Crystal record: CrTi2VC4 (C2/m)

The starting structure is that of TiVC2 (R-3m), with 1/2 of the V replaced by Cr in one ordered arrangement.

The geometry is from r2SCAN (VASP, 520 eV cutoff) under symmetry constraints. Values from PBEsol (VASP) and the machine-learned potential MACE-MPA-0 follow a separate relaxation.

Computing times, on virtual CPUs of a shared Intel Xeon server
Method | k-points | One run
r2SCAN (VASP) | 13×13×7 | not given
r2SCAN (GPAW) | 13×13×7 | 7.2 min on 8 CPUs
PBEsol (VASP) | 13×13×7 | not given
MACE-MPA-0 | n/a | under 1 s on 1 CPU
One run is the wall time to compute the 8-atom cell from scratch, at fixed geometry with those k-points, plus any analysis of its bands, orbitals and charges, which differs between methods.

The properties listed below are for a state with no moment on Cr. The formation energy's elemental references include diamond-cubic C. The density of states is a broadened average over interpolated bands, and can be 20% or more from the value at the Fermi level itself.

The crystal is monoclinic, C2/m (No. 12), with a = 9.909 Å, b = 2.970 Å, c = 5.149 Å, β = 99.8°. Its sites are C 4i (0.381, 0, 0.125), 4i (0.120, 0, 0.373); Ti 4i (0.250, 0, 0.750); V 2d (0, 1/2, 1/2); Cr 2a (0, 0, 0).

Method | Formation energy (eV/atom) | Volume per atom (Å³) | Bulk modulus (GPa) | Density of states at E_F (states/eV per atom)
r2SCAN | −0.612 | 9.33 | n/a | 0.46
PBEsol | −0.585 | 9.11 | n/a | 0.46
MACE-MPA-0 | −0.593 | 9.19 | 289 | n/a

It has no band gap in r2SCAN, and the states at the Fermi level are mainly Cr d and V d.

At 0 K, MACE-MPA-0 finds no imaginary vibration in a supercell of 64 atoms.